Trigonal Au2Cu2InSn3 from first principles

Au2Cu2InSn3 was derived from AuCuSn2 (P-3m1; itself made from SnCu by substitution) by replacing 25% of the Sn by In in an ordered pattern. Its cell repeats the parent's along one axis only, so it is a superlattice, whose gap and energy can be far from those of a well-mixed alloy.

How was it computed?
We optimised the atoms and lattice with plane-wave PBEsol, keeping the symmetry. For comparison we relaxed it with the machine-learned potential MACE-MPA-0.

Computing times, on virtual CPUs of a shared Intel Xeon (Granite Rapids) server
Method | k-points | One run
PBEsol | 10×10×4 | 2.1 min on 1 CPU
r2SCAN+D3(BJ)-ATM+SOC | 10×10×4 | 8.9 min on 2 CPUs
MACE-MPA-0 | n/a | under 1 s on 1 CPU
One run is the wall time to compute the 8-atom cell from scratch, at fixed geometry with those k-points, plus any analysis of its bands, orbitals and charges, which differs between methods.

The density of states is a broadened average over interpolated bands, and can be 20% or more from the value at the Fermi level itself.

Where are the atoms?
Trigonal, P3m1 (No. 156), with a = 4.210 Å, c = 10.489 Å
Cu 1a (0, 0, 0.2504), 1a (0, 0, 0.7505)
In 1b (1/3, 2/3, 0.1363)
Sn 1b (1/3, 2/3, 0.6364), 1c (2/3, 1/3, 0.3604), 1c (2/3, 1/3, 0.8653)
Au 1a (0, 0, 0.0013), 1a (0, 0, 0.4995)

What is known of its stability?
At 0 K, MACE-MPA-0 finds no imaginary vibration in a supercell of 32 atoms.

What does the calculation predict?
Method | Formation energy (eV/atom) | Volume per atom (Å³) | Bulk modulus (GPa) | Density of states within 0.4 eV of E_F (states/eV per atom)
PBEsol | −0.155 | 20.12 | n/a | 0.31
MACE-MPA-0 | −0.121 | 21.42 | 71 | n/a

It has no band gap in PBEsol.